Computed properties of AgNiAu3Sn (R3m)

This crystal was derived from AgCu4Sn (F-43m) by replacing Cu by Ni, then replacing 75% of the Ni by Au in an ordered pattern.

We optimised the atoms and lattice with plane-wave r2SCAN, keeping the symmetry. For comparison we relaxed it with the hybrid HSE06, PBEsol and the machine-learned potential PET-OMat-S.

Computing times, on virtual CPUs of a shared AMD EPYC server
Method | k-points | One run
r2SCAN | 9×9×9 | 92 s on 1 CPU
PBEsol | 9×9×9 | 82 s on 1 CPU
r2SCAN+rVV10 | 9×9×9 | 52 s on 1 CPU
HSE06 | 7×7×7 | 56 s on 6 CPUs
PET-OMat-S | n/a | under 1 s on 1 CPU
One run is the wall time to compute the 6-atom cell from scratch, at fixed geometry with those k-points, plus any analysis of its bands, orbitals and charges, which differs between methods.

A machine-learned potential finds that this structure, once disturbed, distorts and gains at least 44 meV per atom. The properties listed below are for a state with no moment on Ni. HSE06 tends to make a metal's bands too wide and its moments too large, so a GGA is often nearer to measurement. The density of states is a broadened average over interpolated bands, and can be 20% or more from the value at the Fermi level itself.

data_AgNiAu3Sn
_symmetry_space_group_name_H-M 'R3m'
_symmetry_Int_Tables_number 160
_cell_length_a 5.478
_cell_length_b 5.478
_cell_length_c 12.541
_cell_angle_alpha 90
_cell_angle_beta 90
_cell_angle_gamma 120
loop_
_atom_site_label
_atom_site_fract_x
_atom_site_fract_y
_atom_site_fract_z
Ni1 0 0 0.3776
Au1 0.1656 0.3312 0.21
Ag1 0 0 0.0026
Sn1 0 0 0.7399

At 0 K, r2SCAN finds it unstable, with imaginary vibration at the zone centre (down to 64i cm⁻¹). In r2SCAN it is unstable against its elements.

Property | Method and value
Formation energy (eV/atom) | r2SCAN gives 0.102, HSE06 gives 0.089, PBEsol gives 0.054, PET-OMat-S gives 0.024
Volume per atom (Å³) | r2SCAN gives 18.11, HSE06 gives 18.17, PBEsol gives 17.61, PET-OMat-S gives 18.57
Density of states within 0.4 eV of E_F (states/eV per atom) | r2SCAN gives 0.46, HSE06 gives 0.36, PBEsol gives 0.49

It has no band gap in r2SCAN. It has none in HSE06 either.